Relaxed structures: V2Al3

In V2Al3, every V atom was replaced by Ti, Mo or Ta. Each began in the structure of V2Al3, and the atoms and the lattice relaxed within its symmetry.

V2Al3 (C2/m), relaxed in optB86b-vdW (VASP):
{"group": "C2/m", "cell": {"a": 9.176, "b": 3.376, "c": 6.443, "beta": 133.66}, "sites": [["Al", "2a", 0, 0, 0], ["Al", "4i", 0.1843, 0, 0.7785], ["V", "4i", 0.1116, 0.5, 0.3888]]}

V2Al3 (C2/m), relaxed in MS-PBEl (VASP):
{"group": "C2/m", "cell": {"a": 9.186, "b": 3.406, "c": 6.442, "beta": 133.62}, "sites": [["Al", "2a", 0, 0, 0], ["Al", "4i", 0.1849, 0, 0.7783], ["V", "4i", 0.1099, 0.5, 0.3865]]}

V2Al3 (C2/m), relaxed in r2SCAN+SOC (our DFT code):
{"group": "C2/m", "cell": {"a": 9.144, "b": 3.382, "c": 6.42, "beta": 133.77}, "sites": [["Al", "2a", 0, 0, 0], ["Al", "4i", 0.1856, 0, 0.78], ["V", "4i", 0.1107, 0.5, 0.388]]}

V2Al3 (C2/m), relaxed in HISS (our DFT code):
{"group": "C2/m", "cell": {"a": 9.092, "b": 3.351, "c": 6.389, "beta": 133.73}, "sites": [["Al", "2a", 0, 0, 0], ["Al", "4i", 0.1846, 0, 0.7775], ["V", "4i", 0.1124, 0.5, 0.3866]]}

Ti2Al3 (C2/m), relaxed in PBEsol (our DFT code):
{"group": "C2/m", "cell": {"a": 9.343, "b": 3.643, "c": 6.339, "beta": 132.47}, "sites": [["Al", "2a", 0, 0, 0], ["Al", "4i", 0.2034, 0, 0.8041], ["Ti", "4i", 0.1011, 0.5, 0.3986]]}

Ti2Al3 (C2/m), relaxed in MS-PBEl (VASP):
{"group": "C2/m", "cell": {"a": 9.404, "b": 3.719, "c": 6.358, "beta": 132.51}, "sites": [["Al", "2a", 0, 0, 0], ["Al", "4i", 0.2034, 0, 0.6022], ["Ti", "4i", 0.1013, 0.5, 0.8036]]}

Ti2Al3 (C2/m), relaxed in r2SCAN+SOC (our DFT code):
{"group": "C2/m", "cell": {"a": 9.379, "b": 3.663, "c": 6.353, "beta": 132.48}, "sites": [["Al", "2a", 0, 0, 0], ["Al", "4i", 0.2048, 0, 0.8066], ["Ti", "4i", 0.1006, 0.5, 0.3983]]}

Ti2Al3 (C2/m), relaxed in HISS (our DFT code):
{"group": "C2/m", "cell": {"a": 9.162, "b": 3.754, "c": 6.217, "beta": 131.78}, "sites": [["Al", "2a", 0, 0, 0], ["Al", "4i", 0.2035, 0, 0.6014], ["Ti", "4i", 0.1045, 0.5, 0.8057]]}

Ti2Al3 (C2/m), relaxed in HSE06 (our DFT code):
{"group": "C2/m", "cell": {"a": 9.275, "b": 3.716, "c": 6.276, "beta": 132.03}, "sites": [["Al", "2a", 0, 0, 0], ["Al", "4i", 0.2031, 0, 0.6015], ["Ti", "4i", 0.1029, 0.5, 0.8043]]}

Mo2Al3 (C2/m), relaxed in PBEsol (our DFT code):
{"group": "C2/m", "cell": {"a": 9.21, "b": 3.514, "c": 6.323, "beta": 133.18}, "sites": [["Al", "2a", 0, 0, 0], ["Al", "4i", 0.1956, 0, 0.7874], ["Mo", "4i", 0.0874, 0.5, 0.3719]]}

Mo2Al3 (C2/m), relaxed in optB86b-vdW (VASP):
{"group": "C2/m", "cell": {"a": 9.239, "b": 3.54, "c": 6.329, "beta": 133.06}, "sites": [["Al", "2a", 0, 0, 0], ["Al", "4i", 0.196, 0, 0.7876], ["Mo", "4i", 0.0862, 0.5, 0.3704]]}

Mo2Al3 (C2/m), relaxed in MS-PBEl (VASP):
{"group": "C2/m", "cell": {"a": 9.287, "b": 3.522, "c": 6.41, "beta": 133.6}, "sites": [["Al", "2a", 0, 0, 0], ["Al", "4i", 0.1941, 0, 0.7869], ["Mo", "4i", 0.0909, 0.5, 0.3752]]}

Mo2Al3 (C2/m), relaxed in r2SCAN+SOC (our DFT code):
{"group": "C2/m", "cell": {"a": 9.226, "b": 3.54, "c": 6.334, "beta": 133.28}, "sites": [["Al", "2a", 0, 0, 0], ["Al", "4i", 0.1952, 0, 0.602], ["Mo", "4i", 0.0881, 0.5, 0.8049]]}

Mo2Al3 (C2/m), relaxed in HISS (our DFT code):
{"group": "C2/m", "cell": {"a": 9.138, "b": 3.525, "c": 6.282, "beta": 132.79}, "sites": [["Al", "2a", 0, 0, 0], ["Al", "4i", 0.1905, 0, 0.5979], ["Mo", "4i", 0.0894, 0.5, 0.8125]]}

Mo2Al3 (C2/m), relaxed in HSE06 (our DFT code):
{"group": "C2/m", "cell": {"a": 9.186, "b": 3.532, "c": 6.301, "beta": 133.0}, "sites": [["Al", "2a", 0, 0, 0], ["Al", "4i", 0.1927, 0, 0.6005], ["Mo", "4i", 0.0883, 0.5, 0.8084]]}

Ta2Al3 (C2/m), relaxed in MS-PBEl (VASP):
{"group": "C2/m", "cell": {"a": 9.401, "b": 3.664, "c": 6.501, "beta": 132.66}, "sites": [["Al", "2a", 0, 0, 0], ["Al", "4i", 0.1963, 0, 0.7935], ["Ta", "4i", 0.0973, 0.5, 0.3807]]}

Ta2Al3 (C2/m), relaxed in r2SCAN+SOC (our DFT code):
{"group": "C2/m", "cell": {"a": 9.377, "b": 3.673, "c": 6.467, "beta": 132.61}, "sites": [["Al", "2a", 0, 0, 0], ["Al", "4i", 0.1981, 0, 0.7962], ["Ta", "4i", 0.0955, 0.5, 0.3792]]}

Ta2Al3 (C2/m), relaxed in HISS (our DFT code):
{"group": "C2/m", "cell": {"a": 9.378, "b": 3.669, "c": 6.466, "beta": 132.74}, "sites": [["Al", "2a", 0, 0, 0], ["Al", "4i", 0.1969, 0, 0.7943], ["Ta", "4i", 0.0968, 0.5, 0.3784]]}

Ta2Al3 (C2/m), relaxed in HSE06 (our DFT code):
{"group": "C2/m", "cell": {"a": 9.403, "b": 3.675, "c": 6.481, "beta": 132.69}, "sites": [["Al", "2a", 0, 0, 0], ["Al", "4i", 0.1964, 0, 0.7938], ["Ta", "4i", 0.0969, 0.5, 0.3784]]}

Ta2Al3 (C2/m), held on the lattice of V2Al3, relaxed in r2SCAN (our DFT code):
{"group": "C2/m", "cell": {"a": 9.144, "b": 3.382, "c": 6.42, "beta": 133.77}, "sites": [["Al", "2a", 0, 0, 0], ["Al", "4i", 0.2031, 0, 0.8024], ["Ta", "4i", 0.0938, 0.5, 0.3823]]}

Ta2Al3 (C2/m), held on the lattice of V2Al3, relaxed in PBEsol (our DFT code):
{"group": "C2/m", "cell": {"a": 9.144, "b": 3.349, "c": 6.428, "beta": 133.69}, "sites": [["Al", "2a", 0, 0, 0], ["Al", "4i", 0.2036, 0, 0.8027], ["Ta", "4i", 0.0939, 0.5, 0.3838]]}

Ta2Al3 (C2/m), held on the lattice of V2Al3, relaxed in MS-PBEl (VASP):
{"group": "C2/m", "cell": {"a": 9.187, "b": 3.406, "c": 6.442, "beta": 133.63}, "sites": [["Al", "2a", 0, 0, 0], ["Al", "4i", 0.2017, 0, 0.8003], ["Ta", "4i", 0.095, 0.5, 0.3833]]}

Ta2Al3 (C2/m), held on the lattice of V2Al3, relaxed in r2SCAN+SOC (our DFT code):
{"group": "C2/m", "cell": {"a": 9.144, "b": 3.382, "c": 6.421, "beta": 133.77}, "sites": [["Al", "2a", 0, 0, 0], ["Al", "4i", 0.2033, 0, 0.8024], ["Ta", "4i", 0.0936, 0.5, 0.3824]]}

Ta2Al3 (C2/m), held on the lattice of V2Al3, relaxed in HISS (our DFT code):
{"group": "C2/m", "cell": {"a": 9.092, "b": 3.351, "c": 6.39, "beta": 133.74}, "sites": [["Al", "2a", 0, 0, 0], ["Al", "4i", 0.2015, 0, 0.7998], ["Ta", "4i", 0.0943, 0.5, 0.3802]]}

Ta2Al3 (C2/m), held on the lattice of V2Al3, relaxed in HSE06 (our DFT code):
{"group": "C2/m", "cell": {"a": 9.142, "b": 3.357, "c": 6.42, "beta": 133.7}, "sites": [["Al", "2a", 0, 0, 0], ["Al", "4i", 0.2016, 0, 0.7999], ["Ta", "4i", 0.0943, 0.5, 0.3806]]}
